Relaxed structures: NbP

One point defect at a time was put into strained NbP: P vacancy; Nb-on-P antisite; Nb vacancy. The perfect cell has 36 atoms. Its lattice was held, and the atoms relaxed.

NbP (I41md), under +1% of biaxial strain in the (001) plane, relaxed in PBEsol:
{"group": "I4_1md", "cell": {"a": 3.354, "c": 11.198}, "sites": [["Nb", "4a", 0, 0, 0.2494], ["P", "4a", 0, 0, 0.6679]]}

A neutral P vacancy in NbP (I41md), under +1% of biaxial strain in the (001) plane, 36-atom cell, relaxed in PBEsol:
{"group": "Imm2", "cell": {"a": 10.061, "b": 10.061, "c": 11.198}, "sites": [["Nb", "2a", 0, 0, 0.8327], ["Nb", "2b", 0, 0.5, 0.084], ["Nb", "4c", 0.1664, 0, 0.5829], ["Nb", "4c", 0.1665, 0.5, 0.3326], ["Nb", "4d", 0, 0.1686, 0.0826], ["Nb", "4d", 0, 0.3344, 0.8328], ["Nb", "8e", 0.1664, 0.3337, 0.5824], ["Nb", "8e", 0.1682, 0.1673, 0.3324], ["P", "2b", 0, 0.5, 0.5013], ["P", "4c", 0.1628, 0, 0.0048], ["P", "4c", 0.1693, 0.5, 0.7515], ["P", "4d", 0, 0.165, 0.4988], ["P", "4d", 0, 0.3313, 0.2513], ["P", "8e", 0.1669, 0.167, 0.7517], ["P", "8e", 0.1672, 0.3324, 0.0006]]}

A neutral Nb-on-P antisite in NbP (I41md), under +1% of biaxial strain in the (001) plane, 36-atom cell, relaxed in PBEsol:
{"group": "Imm2", "cell": {"a": 10.061, "b": 10.061, "c": 11.198}, "sites": [["Nb", "2a", 0, 0, 0.32], ["Nb", "2a", 0, 0, 0.8309], ["Nb", "2b", 0, 0.5, 0.0817], ["Nb", "4c", 0.1618, 0, 0.5727], ["Nb", "4c", 0.1692, 0.5, 0.3307], ["Nb", "4d", 0, 0.1664, 0.0872], ["Nb", "4d", 0, 0.333, 0.8305], ["Nb", "8e", 0.1678, 0.3347, 0.5815], ["Nb", "8e", 0.178, 0.1842, 0.3318], ["P", "2b", 0, 0.5, 0.4992], ["P", "4c", 0.1623, 0, 0.0041], ["P", "4c", 0.1702, 0.5, 0.7515], ["P", "4d", 0, 0.1752, 0.4959], ["P", "4d", 0, 0.3365, 0.2496], ["P", "8e", 0.16, 0.1609, 0.7441], ["P", "8e", 0.1634, 0.3316, 0.0016]]}

A neutral Nb vacancy in NbP (I41md), under +1% of biaxial strain in the (001) plane, 36-atom cell, relaxed in PBEsol:
{"group": "Imm2", "cell": {"a": 10.061, "b": 10.061, "c": 11.198}, "sites": [["Nb", "2b", 0, 0.5, 0.0829], ["Nb", "4c", 0.1651, 0.5, 0.3315], ["Nb", "4c", 0.1711, 0, 0.5864], ["Nb", "4d", 0, 0.1631, 0.081], ["Nb", "4d", 0, 0.3353, 0.8318], ["Nb", "8e", 0.1663, 0.1664, 0.3328], ["Nb", "8e", 0.1676, 0.3342, 0.5835], ["P", "2a", 0, 0, 0.251], ["P", "2b", 0, 0.5, 0.5008], ["P", "4c", 0.1677, 0.5, 0.7501], ["P", "4c", 0.1693, 0, 0.9942], ["P", "4d", 0, 0.1641, 0.5035], ["P", "4d", 0, 0.3316, 0.2493], ["P", "8e", 0.1645, 0.1671, 0.7549], ["P", "8e", 0.1655, 0.3319, 0.0012]]}
